Relaxed structures: Co2NiIn

In Co2NiIn, every In atom was replaced by Fe or Cu. Each began in the structure of Co2NiIn, and the atoms and the lattice relaxed within its symmetry.

Co2NiIn (I4/mmm), spin-polarized, relaxed in PBEsol (VASP):
{"group": "I4/mmm", "cell": {"a": 3.668, "c": 7.452}, "sites": [["Co", "4d", 0, 0.5, 0.25], ["In", "2a", 0, 0, 0], ["Ni", "2b", 0, 0, 0.5]]}

Co2NiCu (I4/mmm), spin-polarized, relaxed in PBEsol (VASP):
{"group": "I4/mmm", "cell": {"a": 3.431, "c": 7.223}, "sites": [["Co", "4d", 0, 0.5, 0.25], ["Cu", "2a", 0, 0, 0], ["Ni", "2b", 0, 0, 0.5]]}
